Computed properties of Ge4H8N2S2 (C2/c)

Ge4H8N2S2 was derived from C4H8N2S2 (C2/c) by replacing C by Sn, then replacing Sn by Ge.

We optimised the atoms and lattice with plane-wave r2SCAN+rVV10 in our DFT code, keeping the symmetry. We then ran the hybrid HSE06 (our DFT code) on the result. For comparison we relaxed it with rVV10 (our DFT code).

Computing times, on virtual CPUs of a shared AMD EPYC server
Method | k-points | One run
r2SCAN+rVV10 (our DFT code) | 4×4×2 | 46 s on 2 CPUs
r2SCAN+rVV10 (VASP) | 4×4×2 | not given
rVV10 (our DFT code) | 4×4×2 | 53 s on 1 CPU
r2SCAN+rVV10+SOC (our DFT code) | 4×4×2 | 38 s on 4 CPUs
PBE0 (VASP) | 2×2×1 | not given
HSE06 (our DFT code) | 3×3×2 | 88 s on 2 CPUs
One run is the wall time to compute the 32-atom cell from scratch, at fixed geometry with those k-points, plus any analysis of its bands, orbitals and charges, which differs between methods. Semilocal runs correct the energies, forces and stresses of HSE06 (our DFT code) for a coarse k-mesh, and a single run's time leaves them out.

The formation energy's elemental references include the S8 molecule. The HSE06 k-mesh is coarse, which can put its gap about 0.05 eV off.

Property | r2SCAN+rVV10 | HSE06 | rVV10
Band gap (eV) | 2.65 | 3.53 | 1.98
Formation energy (eV/atom) | 0.053 | n/a | 0.086
Volume per atom (Å³) | 14.22 | n/a | 14.34
Bulk modulus (GPa) | n/a | n/a | 13
Harmonic-mean electron mass (m_e) | 0.606 | 0.601 | 0.596

In r2SCAN+rVV10 the gap is indirect; the valence edge is mainly N p; the conduction edge is mainly Ge p and Ge s.

At 0 K, rVV10 finds no imaginary vibration at the zone centre. In r2SCAN+rVV10 it is unstable against its elements.

data_Ge4H8N2S2
_symmetry_space_group_name_H-M 'C2/c'
_symmetry_Int_Tables_number 15
_cell_length_a 13.536
_cell_length_b 5.425
_cell_length_c 12.57
_cell_angle_alpha 90
_cell_angle_beta 99.52
_cell_angle_gamma 90
loop_
_atom_site_label
_atom_site_fract_x
_atom_site_fract_y
_atom_site_fract_z
H1 0.3356 0.1593 0.4066
H2 0.0707 0.1949 0.014
H3 0.127 0.1624 0.4047
H4 0.0701 0.3357 0.1876
Ge1 0.3866 0.0963 0.3109
Ge2 0.4059 0.3937 0.0944
N1 0.017 0.159 0.6983
S1 0.2888 0.1553 0.1514